Relaxed structures: Ti

In pure Ti, one Ti atom in 36 was replaced by Sc or Hf. All runs used one cell of 36 atoms, in which the atoms and the lattice relaxed.

Sc substituting for Ti in Ti (P63/mmc), 1 in 36, relaxed in r2SCAN (VASP):
{"group": "P-6m2", "cell": {"a": 8.839, "c": 9.29}, "sites": [["Sc", "1a", 0, 0, 0], ["Ti", "1b", 0, 0, 0.5], ["Ti", "1c", "1/3", "2/3", 0], ["Ti", "1d", "1/3", "2/3", 0.5], ["Ti", "1e", "2/3", "1/3", 0], ["Ti", "1f", "2/3", "1/3", 0.5], ["Ti", "6l", 0.0011, 0.3375, 0], ["Ti", "6m", 0.3341, 0.0006, 0.5], ["Ti", "6n", 0.1107, 0.5553, 0.2513], ["Ti", "6n", 0.1136, 0.2273, 0.2532], ["Ti", "6n", 0.4433, 0.2217, 0.2499]]}

Sc substituting for Ti in Ti (P63/mmc), 1 in 36, relaxed in PBEsol (Quantum ESPRESSO):
{"group": "P-6m2", "cell": {"a": 8.727, "c": 9.208}, "sites": [["Sc", "1a", 0, 0, 0], ["Ti", "1b", 0, 0, 0.5], ["Ti", "1c", "1/3", "2/3", 0], ["Ti", "1d", "1/3", "2/3", 0.5], ["Ti", "1e", "2/3", "1/3", 0], ["Ti", "1f", "2/3", "1/3", 0.5], ["Ti", "6l", 0.0011, 0.3378, 0], ["Ti", "6m", 0.3338, 0.0005, 0.5], ["Ti", "6n", 0.1106, 0.5553, 0.2513], ["Ti", "6n", 0.1136, 0.2272, 0.2532], ["Ti", "6n", 0.4435, 0.2217, 0.25]]}

Hf substituting for Ti in Ti (P63/mmc), 1 in 36, relaxed in r2SCAN (VASP):
{"group": "P-6m2", "cell": {"a": 8.833, "c": 9.297}, "sites": [["Hf", "1a", 0, 0, 0], ["Ti", "1b", 0, 0, 0.5], ["Ti", "1c", "1/3", "2/3", 0], ["Ti", "1d", "1/3", "2/3", 0.5], ["Ti", "1e", "2/3", "1/3", 0], ["Ti", "1f", "2/3", "1/3", 0.5], ["Ti", "6l", 0.002, 0.3376, 0], ["Ti", "6m", 0.3344, 0.001, 0.5], ["Ti", "6n", 0.1109, 0.5554, 0.2513], ["Ti", "6n", 0.1131, 0.2261, 0.2531], ["Ti", "6n", 0.4437, 0.2218, 0.2493]]}

Hf substituting for Ti in Ti (P63/mmc), 1 in 36, relaxed in PBEsol (Quantum ESPRESSO):
{"group": "P-6m2", "cell": {"a": 8.723, "c": 9.216}, "sites": [["Hf", "1a", 0, 0, 0], ["Ti", "1b", 0, 0, 0.5], ["Ti", "1c", "1/3", "2/3", 0], ["Ti", "1d", "1/3", "2/3", 0.5], ["Ti", "1e", "2/3", "1/3", 0], ["Ti", "1f", "2/3", "1/3", 0.5], ["Ti", "6l", 0.002, 0.3381, 0], ["Ti", "6m", 0.3343, 0.001, 0.5], ["Ti", "6n", 0.1108, 0.5554, 0.2513], ["Ti", "6n", 0.1132, 0.2263, 0.2534], ["Ti", "6n", 0.444, 0.222, 0.2495]]}
